Li2Pd3Ni3 (Pbam)

The starting structure is that of Pd5Al3 (Pbam), with Al replaced by Ni, and the Pd on one of its sites replaced by Li.

Method
VASP relaxed the atoms and the lattice in PBE, with PBE PAW potentials (Li_sv, Ni_pv, Pd), a 520 eV cutoff, Gaussian smearing of 0.1 eV and 5×2×10 k-points along the computed cell's own vectors. The spins are collinear and spin–orbit coupling is left out, so no moment has an orbital part. An atom's moment is the part within a sphere round it, so the atoms' moments needn't add up to the cell's. In a test, such moments on V to Ni lay typically 0.2 to 0.4 μB from measured ordered moments. In a test, a search of spin orders like the one below ended with antiparallel spins for three in four known antiferromagnets, and with parallel ones for seven in eight ferromagnets.

Computing times, on virtual CPUs of a shared Intel Xeon server
Method | k-points | Work | Runs | Total CPU time
PBE (VASP) | 5×2×10 | 1 cell of 16 atoms, relaxed | 4 | 2.1 h
A total includes any relaxation, mostly from another method's geometry, and further runs for band edges, spin states, other properties or references, whose cells and meshes can differ.

The atoms moved far, or the cell changed much in shape, as it relaxed. So its bonds may not be those of the starting structure. The PBE formation energy is against the pure elements, each relaxed by the same method, and has no fitted corrections. In a test on known compounds, such values lay typically 0.05 eV per atom from measured enthalpies, and over 0.18 in one case of ten. It doesn't show whether the crystal is stable against other compounds.

Structure
The crystal is orthorhombic, Pbam (No. 55), with a = 5.426 Å, b = 13.906 Å, c = 2.685 Å. These and the sites are of the conventional cell, and the computed one has 16 atoms.

Element | Site | Position | Spin moment in PBE (μB)
Li | 4h | 0.2536, 0.1236, 1/2 | 0.00
Ni | 2a | 0, 0, 0 | 0.64
Ni | 4h | 0.2723, 0.3804, 1/2 | 0.59
Pd | 2c | 0, 1/2, 0 | 0.15
Pd | 4g | 0.0138, 0.2520, 0 | 0.10

Results
Net spin moment of the 16-atom cell: PBE gives 4.10 μB
Formation energy: PBE gives −0.173 eV/atom
Volume: PBE gives 12.66 Å³ per atom

In PBE the state given has parallel spins, and no gap or one of under 0.1 eV. Its spins started with sizes of 1.5 μB on Ni. The crystal was first relaxed from a start with parallel spins, and two other patterns of signs were then tried at that geometry. The first state is the one given. The nearest other had antiparallel spins that cancel, and lay 6 meV per atom of Ni above it. So small a difference leaves the true order open. The relaxation kept the symmetry of the atoms and their starting spins. Any distortions of under 0.02 Å were then averaged out.